Relaxed structures: Pt4Cu3Al

In Pt4Cu3Al, every Pt atom was replaced by Ag or Ir. Each began in the structure of Pt4Cu3Al, and the atoms and the lattice relaxed within its symmetry.

Pt4Cu3Al (I4/mmm), relaxed in OFR2 (VASP):
{"group": "I4/mmm", "cell": {"a": 3.95, "c": 13.801}, "sites": [["Al", "2b", 0, 0, 0.5], ["Cu", "2a", 0, 0, 0], ["Cu", "4e", 0, 0, 0.249], ["Pt", "8g", 0, 0.5, 0.1237]]}

Pt4Cu3Al (I4/mmm), relaxed in vdW-DF2 (SIESTA):
{"group": "I4/mmm", "cell": {"a": 4.187, "c": 13.989}, "sites": [["Al", "2b", 0, 0, 0.5], ["Cu", "2a", 0, 0, 0], ["Cu", "4e", 0, 0, 0.2482], ["Pt", "8g", 0, 0.5, 0.122]]}

Ag4Cu3Al (I4/mmm), unstable to distortion according to a learned potential, relaxed in PBEsol (VASP):
{"group": "I4/mmm", "cell": {"a": 3.926, "c": 14.989}, "sites": [["Ag", "8g", 0, 0.5, 0.1269], ["Al", "2b", 0, 0, 0.5], ["Cu", "2a", 0, 0, 0], ["Cu", "4e", 0, 0, 0.249]]}

Ag4Cu3Al (I4/mmm), unstable to distortion according to a learned potential, relaxed in OFR2 (VASP):
{"group": "I4/mmm", "cell": {"a": 3.923, "c": 15.036}, "sites": [["Ag", "8g", 0, 0.5, 0.1269], ["Al", "2b", 0, 0, 0.5], ["Cu", "2a", 0, 0, 0], ["Cu", "4e", 0, 0, 0.2491]]}

Ir4Cu3Al (I4/mmm), relaxed in PBEsol (VASP):
{"group": "I4/mmm", "cell": {"a": 4.169, "c": 11.871}, "sites": [["Al", "2b", 0, 0, 0.5], ["Cu", "2a", 0, 0, 0], ["Cu", "4e", 0, 0, 0.2467], ["Ir", "8g", 0, 0.5, 0.1248]]}

Ir4Cu3Al (I4/mmm), relaxed in OFR2 (VASP):
{"group": "I4/mmm", "cell": {"a": 4.171, "c": 11.876}, "sites": [["Al", "2b", 0, 0, 0.5], ["Cu", "2a", 0, 0, 0], ["Cu", "4e", 0, 0, 0.2464], ["Ir", "8g", 0, 0.5, 0.1246]]}

Ir4Cu3Al (I4/mmm), relaxed in vdW-DF2 (SIESTA):
{"group": "I4/mmm", "cell": {"a": 4.327, "c": 12.406}, "sites": [["Al", "2b", 0, 0, 0.5], ["Cu", "2a", 0, 0, 0], ["Cu", "4e", 0, 0, 0.2462], ["Ir", "8g", 0, 0.5, 0.123]]}

Ag4Cu3Al (I4/mmm), held on the lattice of Pt4Cu3Al, relaxed in r2SCAN (VASP):
{"group": "I4/mmm", "cell": {"a": 3.983, "c": 13.729}, "sites": [["Ag", "8g", 0, 0.5, 0.1267], ["Al", "2b", 0, 0, 0.5], ["Cu", "2a", 0, 0, 0], ["Cu", "4e", 0, 0, 0.2497]]}

Ag4Cu3Al (I4/mmm), held on the lattice of Pt4Cu3Al, relaxed in PBEsol (VASP):
{"group": "I4/mmm", "cell": {"a": 3.944, "c": 13.799}, "sites": [["Ag", "8g", 0, 0.5, 0.1268], ["Al", "2b", 0, 0, 0.5], ["Cu", "2a", 0, 0, 0], ["Cu", "4e", 0, 0, 0.2494]]}

Ag4Cu3Al (I4/mmm), held on the lattice of Pt4Cu3Al, relaxed in OFR2 (VASP):
{"group": "I4/mmm", "cell": {"a": 3.95, "c": 13.8}, "sites": [["Ag", "8g", 0, 0.5, 0.1268], ["Al", "2b", 0, 0, 0.5], ["Cu", "2a", 0, 0, 0], ["Cu", "4e", 0, 0, 0.2495]]}
